Relaxed structures: WO2

Films of WO2 with (100) faces were cut to different thicknesses. Each has the bulk's composition, and bare surfaces. The in-plane lattice was held at the bulk's, and all atoms relaxed.

The (100) surface of WO2 (P42/mnm), 15.0 Å film, relaxed in PBE (GPAW):
18
Lattice="4.994 0 0 0 2.7034 0 0 0 27.6848" pbc="T T F"
O 4.615 1.352 6.312
W 4.89 0 7.689
O 1.155 1.352 8.475
O 3.531 0 8.977
W 2.397 1.352 10.115
O 1.25 0 11.137
O 3.76 1.352 11.501
W 4.876 0 12.596
O 0.993 1.352 13.674
O 3.49 0 14.01
W 2.379 1.352 15.088
O 1.263 0 16.184
O 3.747 1.352 16.548
W 4.894 0 17.569
O 1.034 1.352 18.708
O 3.652 0 19.21
W 2.393 1.352 19.996
O 2.118 0 21.372
